Relaxed structures: NbTe2

Biaxial strain was applied to NbTe2 in the (010) plane. Positive strain is tensile. The atoms and the rest of the lattice relaxed, so that the only stress is the imposed one.

NbTe2 (C2/m), relaxed in r2SCAN (VASP):
{"group": "C2/m", "cell": {"a": 15.057, "b": 3.694, "c": 9.605, "beta": 111.69}, "sites": [["Nb", "2a", 0, 0, 0], ["Nb", "4i", 0.1382, 0.5, 0.2891], ["Te", "4i", 0.0067, 0, 0.3042], ["Te", "4i", 0.1463, 0.5, 0.0155], ["Te", "4i", 0.2063, 0.5, 0.6172]]}

NbTe2 (C2/m), relaxed in MS-B86bl (VASP):
{"group": "C2/m", "cell": {"a": 15.26, "b": 3.606, "c": 9.629, "beta": 112.88}, "sites": [["Nb", "2a", 0, 0, 0], ["Nb", "4i", 0.1364, 0.5, 0.2854], ["Te", "4i", 0.0055, 0, 0.3023], ["Te", "4i", 0.1464, 0.5, 0.0147], ["Te", "4i", 0.208, 0.5, 0.6123]]}

NbTe2 (C2/m), +1.5% biaxial strain in the (010) plane, relaxed in r2SCAN (VASP):
{"group": "C2/m", "cell": {"a": 15.279, "b": 3.67, "c": 9.75, "beta": 111.69}, "sites": [["Nb", "2a", 0, 0, 0], ["Nb", "4i", 0.1388, 0.5, 0.2889], ["Te", "4i", 0.0075, 0, 0.3011], ["Te", "4i", 0.1454, 0.5, 0.0179], ["Te", "4i", 0.2071, 0.5, 0.6153]]}

NbTe2 (C2/m), +1.5% biaxial strain in the (010) plane, relaxed in PBEsol (GPAW):
{"group": "C2/m", "cell": {"a": 14.667, "b": 3.568, "c": 9.379, "beta": 109.91}, "sites": [["Nb", "2a", 0, 0, 0], ["Nb", "4i", 0.1371, 0.5, 0.2872], ["Te", "4i", 0.001, 0, 0.3065], ["Te", "4i", 0.1502, 0.5, 0.0106], ["Te", "4i", 0.2039, 0.5, 0.6163]]}

NbTe2 (C2/m), +1.5% biaxial strain in the (010) plane, relaxed in MS-B86bl (VASP):
{"group": "C2/m", "cell": {"a": 15.465, "b": 3.591, "c": 9.764, "beta": 112.8}, "sites": [["Nb", "2a", 0, 0, 0], ["Nb", "4i", 0.1367, 0.5, 0.2851], ["Te", "4i", 0.0062, 0, 0.2989], ["Te", "4i", 0.1453, 0.5, 0.0166], ["Te", "4i", 0.2091, 0.5, 0.6103]]}

NbTe2 (C2/m), +3% biaxial strain in the (010) plane, relaxed in r2SCAN (VASP):
{"group": "C2/m", "cell": {"a": 15.505, "b": 3.65, "c": 9.894, "beta": 111.69}, "sites": [["Nb", "2a", 0, 0, 0], ["Nb", "4i", 0.1396, 0.5, 0.2886], ["Te", "4i", 0.0088, 0, 0.2982], ["Te", "4i", 0.1443, 0.5, 0.0196], ["Te", "4i", 0.208, 0.5, 0.6137]]}

NbTe2 (C2/m), +3% biaxial strain in the (010) plane, relaxed in PBEsol (GPAW):
{"group": "C2/m", "cell": {"a": 14.884, "b": 3.546, "c": 9.517, "beta": 109.91}, "sites": [["Nb", "2a", 0, 0, 0], ["Nb", "4i", 0.1375, 0.5, 0.2868], ["Te", "4i", 0.0018, 0, 0.3033], ["Te", "4i", 0.1493, 0.5, 0.0128], ["Te", "4i", 0.2049, 0.5, 0.6141]]}

NbTe2 (C2/m), +3% biaxial strain in the (010) plane, relaxed in MS-B86bl (VASP):
{"group": "C2/m", "cell": {"a": 15.694, "b": 3.578, "c": 9.908, "beta": 112.8}, "sites": [["Nb", "2a", 0, 0, 0], ["Nb", "4i", 0.1371, 0.5, 0.2847], ["Te", "4i", 0.0073, 0, 0.2956], ["Te", "4i", 0.1439, 0.5, 0.0183], ["Te", "4i", 0.2104, 0.5, 0.6085]]}

NbTe2 (C2/m), +4.5% biaxial strain in the (010) plane, relaxed in r2SCAN (VASP):
{"group": "C2/m", "cell": {"a": 15.731, "b": 3.634, "c": 10.038, "beta": 111.69}, "sites": [["Nb", "2a", 0, 0, 0], ["Nb", "4i", 0.1406, 0.5, 0.2881], ["Te", "4i", 0.0104, 0, 0.2954], ["Te", "4i", 0.143, 0.5, 0.021], ["Te", "4i", 0.2088, 0.5, 0.6126]]}

NbTe2 (C2/m), +4.5% biaxial strain in the (010) plane, relaxed in PBEsol (GPAW):
{"group": "C2/m", "cell": {"a": 15.101, "b": 3.527, "c": 9.656, "beta": 109.91}, "sites": [["Nb", "2a", 0, 0, 0], ["Nb", "4i", 0.138, 0.5, 0.2862], ["Te", "4i", 0.003, 0, 0.3002], ["Te", "4i", 0.1482, 0.5, 0.0145], ["Te", "4i", 0.2059, 0.5, 0.6122]]}

NbTe2 (C2/m), +4.5% biaxial strain in the (010) plane, relaxed in MS-B86bl (VASP):
{"group": "C2/m", "cell": {"a": 15.922, "b": 3.566, "c": 10.052, "beta": 112.8}, "sites": [["Nb", "2a", 0, 0, 0], ["Nb", "4i", 0.1377, 0.5, 0.2841], ["Te", "4i", 0.0088, 0, 0.2926], ["Te", "4i", 0.1424, 0.5, 0.0197], ["Te", "4i", 0.2116, 0.5, 0.6071]]}

NbTe2 (C2/m), +4.5% biaxial strain in the (010) plane, other dimensions held, relaxed in r2SCAN (VASP):
{"group": "C2/m", "cell": {"a": 15.731, "b": 3.694, "c": 10.038, "beta": 111.69}, "sites": [["Nb", "2a", 0, 0, 0], ["Nb", "4i", 0.1404, 0.5, 0.2885], ["Te", "4i", 0.0114, 0, 0.2958], ["Te", "4i", 0.1419, 0.5, 0.0207], ["Te", "4i", 0.21, 0.5, 0.613]]}

NbTe2 (C2/m), +4.5% biaxial strain in the (010) plane, other dimensions held, relaxed in PBEsol (GPAW):
{"group": "C2/m", "cell": {"a": 15.101, "b": 3.594, "c": 9.656, "beta": 109.91}, "sites": [["Nb", "2a", 0, 0, 0], ["Nb", "4i", 0.1376, 0.5, 0.2864], ["Te", "4i", 0.0039, 0, 0.3005], ["Te", "4i", 0.1468, 0.5, 0.0143], ["Te", "4i", 0.2075, 0.5, 0.6129]]}

NbTe2 (C2/m), +4.5% biaxial strain in the (010) plane, other dimensions held, relaxed in MS-B86bl (VASP):
{"group": "C2/m", "cell": {"a": 15.922, "b": 3.607, "c": 10.052, "beta": 112.8}, "sites": [["Nb", "2a", 0, 0, 0], ["Nb", "4i", 0.1374, 0.5, 0.2841], ["Te", "4i", 0.0092, 0, 0.2927], ["Te", "4i", 0.1416, 0.5, 0.0195], ["Te", "4i", 0.2126, 0.5, 0.6074]]}
